Tetragonal Co2Ru2GeSi from first principles

This crystal was derived from Pt2Ni2GeSi (P4mm) by replacing Pt by Co, then replacing Ni by Ru.

The geometry is from PBEsol (our DFT code, 420 eV cutoff) under symmetry constraints. Values from the machine-learned potential SevenNet-l3i5, r2SCAN (our DFT code) and TM (VASP) follow a separate relaxation.

Computing times, on virtual CPUs of a shared AMD EPYC server
Method | k-points | One run
PBEsol (our DFT code) | 11×11×6 | 73 s on 1 CPU
r2SCAN (our DFT code) | 11×11×6 | 76 s on 1 CPU
TM (VASP) | 11×11×6 | not given
HISS (our DFT code) | 9×9×5 | 69 s on 8 CPUs
RPA@PBEsol (VASP) | n/a | not given
SevenNet-l3i5 | n/a | under 1 s on 1 CPU
PBEsol+DMFT (w2dynamics) | 14×14×10 | not given
One run is the wall time to compute the 6-atom cell from scratch, at fixed geometry with those k-points, plus any analysis of its bands, orbitals and charges, which differs between methods. The RPA's time for a cell covers about twenty starts of its program, on the primitive cell and several k-meshes, which count as one run. DMFT's k-points and times are for primitive cells, which can have fewer atoms, and one run covers its bands and all the iterations of its loop.

A machine-learned potential finds that this structure, once disturbed, distorts and gains at least 149 meV per atom. TM is Tao and Mo's meta-GGA, which comes from an expansion of the density matrix. The density of states is a broadened average over interpolated bands, and can be 20% or more from the value at the Fermi level itself. Bulk Co2Ru2GeSi was computed with parallel spins. At its relaxed geometry under PBEsol, one antiparallel start ends about 25 meV per magnetic atom higher, and no other order was tried.

The crystal is tetragonal (P4mm). Its primitive cell in fractional coordinates:
a, b, c = 3.696, 3.696, 5.802 Å; α, β, γ = 90°, 90°, 90°
Si 0.5 0.5 0.2843
Ru 0.5 0 0.9975
Ru 0 0.5 0.9975
Ge 0 0 0.6926
Co 0 0 0.2994
Co 0.5 0.5 0.6756

Property | PBEsol | SevenNet-l3i5 | r2SCAN | TM
Formation energy (eV/atom) | −0.015 | −0.111 | n/a | n/a
Spin moment per atom (μB) | 0.37 | n/a | 0.77 | 0.52
Volume per atom (Å³) | 13.21 | 13.64 | n/a | n/a
Density of states at E_F (states/eV per atom) | 1.11 | n/a | 0.74 | 0.99
Highest phonon at Γ (cm⁻¹) | 392 | 500 | n/a | n/a

It has no band gap in PBEsol, and the states at the Fermi level are mainly Co d and Ru d. Dynamical mean-field theory (PBEsol+DMFT in w2dynamics; U = 7.3 eV and J = 0.88 eV on Co d; U = 4.7 eV and J = 0.62 eV on Ru d) describes the paramagnet at 600 K. Such results depend on U and J. The paramagnet is a Fermi liquid. It has a mass enhancement of 1.5 and no large unscreened d moment.

At 0 K, PBEsol finds it unstable against strain. The RPA's numerical error is about 5 meV per atom in a crystal with a clear gap and 15 in one without (40 in a magnetic metal), or at times three times that, so it doesn't resolve smaller differences. Its formation energies count from magnetic elements whose own energies can be 0.1 to 0.2 eV per atom off. In RPA@PBEsol (VASP), at the PBEsol geometry and so with some strain energy, this crystal's formation energy from the elements is 0.059 eV/atom.